KLiCrCl6 (F-43m)

This crystal was built from KNaWCl6 (F-43m; itself made from K2MoCl6 by substitution) by replacing Na by Li, then replacing W by Cr.

PBEsol: plane-wave DFT (VASP), gave the structure
SevenNet-l3i5: machine-learned potential, relaxed for itself

Computing times, on virtual CPUs of a shared server
Method | k-points | One run
PBEsol (VASP) | 6×6×6 | 4.3 min on 2 CPUs
SevenNet-l3i5 | n/a | under 1 s on 1 CPU
One run is the wall time to compute the 9-atom cell from scratch, at fixed geometry with those k-points, plus any analysis of its bands, orbitals and charges, which differs between methods.

A machine-learned potential finds that this structure, once disturbed, distorts and gains at least 80 meV per atom. The density of states is a broadened average over interpolated bands, and can be 20% or more from the value at the Fermi level itself. PBEsol often misses the gap of magnetic compounds like this one. The spins were started parallel, and another order may lie lower.

Cubic, F-43m (No. 216), with a = 9.382 Å
Li 4c (1/4, 1/4, 1/4)
Cl 24f (0, 0, 0.242)
K 4d (1/4, 1/4, 3/4)
Cr 4a (0, 0, 0)

Property | Method and value
Formation energy (eV/atom) | PBEsol gives −1.296, SevenNet-l3i5 gives −1.306
Spin moment per atom (μB) | PBEsol gives 0.22
Volume per atom (Å³) | PBEsol gives 22.94, SevenNet-l3i5 gives 25.93
Density of states at E_F (states/eV per atom) | PBEsol gives 0.61

It has no band gap in PBEsol, and the states at the Fermi level are mainly Cr d and Cl p.

At 0 K, SevenNet-l3i5 finds it unstable, with imaginary vibration at the zone centre (down to 193i cm⁻¹).